Relaxed structures: Cd6S5Se

The amount of As in Cd6S5Se was varied, by putting it in place of one S atom (site 5 of 5) in cells of 36 and 12 atoms. In each cell the atoms and the lattice relaxed.

As substituting for S (site 5 of 5) in Cd6S5Se (P3m1), 6.67% As, spin-polarized, relaxed in PBEsol (Quantum ESPRESSO):
{"group": "P31m", "cell": {"a": 7.207, "c": 20.437}, "sites": [["As", "1a", 0, 0, 0.8796], ["Cd", "1a", 0, 0, 0.006], ["Cd", "1a", 0, 0, 0.4956], ["Cd", "2b", "1/3", "2/3", 0.0036], ["Cd", "2b", "1/3", "2/3", 0.4963], ["Cd", "3c", 0, 0.3349, 0.1689], ["Cd", "3c", 0, 0.337, 0.8383], ["Cd", "3c", 0, 0.6665, 0.3326], ["Cd", "3c", 0, 0.6704, 0.6593], ["S", "1a", 0, 0, 0.3722], ["S", "2b", "1/3", "2/3", 0.3725], ["S", "2b", "1/3", "2/3", 0.8789], ["S", "3c", 0, 0.336, 0.0454], ["S", "3c", 0, 0.6672, 0.536], ["S", "3c", 0, 0.6679, 0.2091], ["Se", "3c", 0, 0.3368, 0.7084]]}

As substituting for S (site 5 of 5) in Cd6S5Se (P3m1), 20% As, spin-polarized, relaxed in PBEsol (Quantum ESPRESSO):
12
Lattice="2.0643 0 3.5755 -4.1286 0 0 0 -20.9483 0" pbc="T T T"
As 0 -18.518 0
Cd 0 -10.337 0
S 0 -7.82 0
Cd 0 -0.195 0
Cd -2.064 -13.698 1.192
S -2.064 -11.19 1.192
Cd -2.064 -6.97 1.192
S -2.064 -4.455 1.192
Cd 0 -17.363 2.384
Se 0 -14.747 2.384
Cd 0 -3.601 2.384
S 0 -1.085 2.384
